Relaxed structures: Al2Ga2S5Se

Biaxial strain was applied to Al2Ga2S5Se in the (001) plane. Positive strain is tensile. Indices refer to the conventional cell of the ordered crystal (C2). On the hexagonal axes of the simpler crystal in which S and Se aren't told apart, (001) is of the type {0001}. The atoms and the rest of the lattice relaxed, so that the only stress is the imposed one.

Al2Ga2S5Se (C2), relaxed in HSE06 (VASP):
{"group": "C2", "cell": {"a": 10.692, "b": 6.113, "c": 6.669, "beta": 123.76}, "sites": [["Al", "4c", 0.1075, 0.7561, 0.2981], ["Ga", "4c", 0.0986, 0.2484, 0.8096], ["S", "2a", 0, 0.4516, 0], ["S", "4c", 0.1485, 0.8969, 0.9967], ["S", "4c", 0.1536, 0.0929, 0.4997], ["Se", "2b", 0, 0.5598, 0.5]]}

Al2Ga2S5Se (C2), -1.5% biaxial strain in the (001) plane, relaxed in HSE06 (VASP):
{"group": "C2", "cell": {"a": 10.532, "b": 6.021, "c": 6.679, "beta": 123.08}, "sites": [["Al", "4c", 0.1067, 0.7559, 0.2959], ["Ga", "4c", 0.0982, 0.2484, 0.8071], ["S", "2a", 0, 0.4505, 0], ["S", "4c", 0.149, 0.8973, 0.9967], ["S", "4c", 0.1539, 0.0925, 0.4998], ["Se", "2b", 0, 0.5614, 0.5]]}

Al2Ga2S5Se (C2), -1.5% biaxial strain in the (001) plane, relaxed in PBEsol (VASP):
{"group": "C2", "cell": {"a": 10.522, "b": 6.016, "c": 6.668, "beta": 123.05}, "sites": [["Al", "4c", 0.1065, 0.7561, 0.2949], ["Ga", "4c", 0.0981, 0.2479, 0.8059], ["S", "2a", 0, 0.4502, 0], ["S", "4c", 0.149, 0.897, 0.9963], ["S", "4c", 0.1538, 0.0928, 0.5007], ["Se", "2b", 0, 0.5623, 0.5]]}

Al2Ga2S5Se (C2), -1.5% biaxial strain in the (001) plane, relaxed in r2SCAN (VASP):
{"group": "C2", "cell": {"a": 10.548, "b": 6.031, "c": 6.688, "beta": 123.01}, "sites": [["Al", "4c", 0.1062, 0.7558, 0.2946], ["Ga", "4c", 0.0979, 0.2482, 0.8052], ["S", "2a", 0, 0.4494, 0], ["S", "4c", 0.1494, 0.8978, 0.9968], ["S", "4c", 0.1547, 0.092, 0.4999], ["Se", "2b", 0, 0.5628, 0.5]]}

Al2Ga2S5Se (C2), -0.75% biaxial strain in the (001) plane, relaxed in HSE06 (VASP):
{"group": "C2", "cell": {"a": 10.612, "b": 6.067, "c": 6.673, "beta": 123.42}, "sites": [["Al", "4c", 0.1071, 0.756, 0.2971], ["Ga", "4c", 0.0984, 0.2484, 0.8084], ["S", "2a", 0, 0.4511, 0], ["S", "4c", 0.1487, 0.8971, 0.9967], ["S", "4c", 0.1537, 0.0927, 0.4998], ["Se", "2b", 0, 0.5606, 0.5]]}

Al2Ga2S5Se (C2), -0.75% biaxial strain in the (001) plane, relaxed in PBEsol (VASP):
{"group": "C2", "cell": {"a": 10.602, "b": 6.062, "c": 6.66, "beta": 123.39}, "sites": [["Al", "4c", 0.1069, 0.7562, 0.2962], ["Ga", "4c", 0.0984, 0.2478, 0.8073], ["S", "2a", 0, 0.4508, 0], ["S", "4c", 0.1487, 0.8968, 0.9964], ["S", "4c", 0.1535, 0.0931, 0.5007], ["Se", "2b", 0, 0.5614, 0.5]]}

Al2Ga2S5Se (C2), -0.75% biaxial strain in the (001) plane, relaxed in r2SCAN (VASP):
{"group": "C2", "cell": {"a": 10.629, "b": 6.077, "c": 6.683, "beta": 123.33}, "sites": [["Al", "4c", 0.1066, 0.7559, 0.2957], ["Ga", "4c", 0.0982, 0.2484, 0.8064], ["S", "2a", 0, 0.4499, 0], ["S", "4c", 0.149, 0.8976, 0.9968], ["S", "4c", 0.1544, 0.0922, 0.4998], ["Se", "2b", 0, 0.562, 0.5]]}

Al2Ga2S5Se (C2), +0.75% biaxial strain in the (001) plane, relaxed in HSE06 (VASP):
{"group": "C2", "cell": {"a": 10.772, "b": 6.159, "c": 6.663, "beta": 124.08}, "sites": [["Al", "4c", 0.1078, 0.7563, 0.299], ["Ga", "4c", 0.0986, 0.2483, 0.8105], ["S", "2a", 0, 0.4521, 0], ["S", "4c", 0.1483, 0.8967, 0.9966], ["S", "4c", 0.1535, 0.0931, 0.4996], ["Se", "2b", 0, 0.5591, 0.5]]}

Al2Ga2S5Se (C2), +0.75% biaxial strain in the (001) plane, relaxed in PBEsol (VASP):
{"group": "C2", "cell": {"a": 10.762, "b": 6.153, "c": 6.647, "beta": 124.07}, "sites": [["Al", "4c", 0.1076, 0.7564, 0.2984], ["Ga", "4c", 0.0988, 0.2477, 0.8095], ["S", "2a", 0, 0.4519, 0], ["S", "4c", 0.1482, 0.8964, 0.9965], ["S", "4c", 0.1533, 0.0936, 0.5007], ["Se", "2b", 0, 0.56, 0.5]]}

Al2Ga2S5Se (C2), +0.75% biaxial strain in the (001) plane, relaxed in r2SCAN (VASP):
{"group": "C2", "cell": {"a": 10.789, "b": 6.169, "c": 6.677, "beta": 124.03}, "sites": [["Al", "4c", 0.1074, 0.7562, 0.298], ["Ga", "4c", 0.0983, 0.2484, 0.8089], ["S", "2a", 0, 0.4511, 0], ["S", "4c", 0.1485, 0.8971, 0.9968], ["S", "4c", 0.1541, 0.0926, 0.4997], ["Se", "2b", 0, 0.5604, 0.5]]}

Al2Ga2S5Se (C2), +1.5% biaxial strain in the (001) plane, relaxed in HSE06 (VASP):
{"group": "C2", "cell": {"a": 10.852, "b": 6.205, "c": 6.658, "beta": 124.43}, "sites": [["Al", "4c", 0.1081, 0.7565, 0.2998], ["Ga", "4c", 0.0986, 0.2483, 0.8113], ["S", "2a", 0, 0.4525, 0], ["S", "4c", 0.148, 0.8965, 0.9965], ["S", "4c", 0.1534, 0.0932, 0.4996], ["Se", "2b", 0, 0.5584, 0.5]]}

Al2Ga2S5Se (C2), +1.5% biaxial strain in the (001) plane, relaxed in PBEsol (VASP):
{"group": "C2", "cell": {"a": 10.842, "b": 6.199, "c": 6.642, "beta": 124.41}, "sites": [["Al", "4c", 0.1079, 0.7566, 0.2993], ["Ga", "4c", 0.0988, 0.2477, 0.8104], ["S", "2a", 0, 0.4523, 0], ["S", "4c", 0.148, 0.8962, 0.9965], ["S", "4c", 0.1532, 0.0937, 0.5008], ["Se", "2b", 0, 0.5593, 0.5]]}

Al2Ga2S5Se (C2), +1.5% biaxial strain in the (001) plane, relaxed in r2SCAN (VASP):
{"group": "C2", "cell": {"a": 10.869, "b": 6.215, "c": 6.673, "beta": 124.35}, "sites": [["Al", "4c", 0.1077, 0.7565, 0.2987], ["Ga", "4c", 0.0982, 0.2481, 0.8096], ["S", "2a", 0, 0.4516, 0], ["S", "4c", 0.1483, 0.8969, 0.9967], ["S", "4c", 0.1541, 0.0928, 0.4998], ["Se", "2b", 0, 0.5597, 0.5]]}

Al2Ga2S5Se (C2), +1.5% biaxial strain in the (001) plane, other dimensions held, relaxed in HSE06 (VASP):
{"group": "C2", "cell": {"a": 10.852, "b": 6.205, "c": 6.699, "beta": 124.15}, "sites": [["Al", "4c", 0.1081, 0.7566, 0.2991], ["Ga", "4c", 0.0981, 0.2485, 0.8105], ["S", "2a", 0, 0.4527, 0], ["S", "4c", 0.148, 0.8965, 0.9963], ["S", "4c", 0.1535, 0.0931, 0.4993], ["Se", "2b", 0, 0.5581, 0.5]]}

Al2Ga2S5Se (C2), +1.5% biaxial strain in the (001) plane, other dimensions held, relaxed in PBEsol (VASP):
{"group": "C2", "cell": {"a": 10.842, "b": 6.199, "c": 6.685, "beta": 124.13}, "sites": [["Al", "4c", 0.1078, 0.7566, 0.2984], ["Ga", "4c", 0.0983, 0.2478, 0.8093], ["S", "2a", 0, 0.4525, 0], ["S", "4c", 0.1479, 0.8961, 0.9963], ["S", "4c", 0.1532, 0.0936, 0.5005], ["Se", "2b", 0, 0.5591, 0.5]]}

Al2Ga2S5Se (C2), +1.5% biaxial strain in the (001) plane, other dimensions held, relaxed in r2SCAN (VASP):
{"group": "C2", "cell": {"a": 10.869, "b": 6.215, "c": 6.71, "beta": 124.06}, "sites": [["Al", "4c", 0.1076, 0.7567, 0.2979], ["Ga", "4c", 0.0977, 0.2481, 0.8086], ["S", "2a", 0, 0.4517, 0], ["S", "4c", 0.1482, 0.8968, 0.9966], ["S", "4c", 0.1541, 0.0927, 0.4997], ["Se", "2b", 0, 0.5596, 0.5]]}
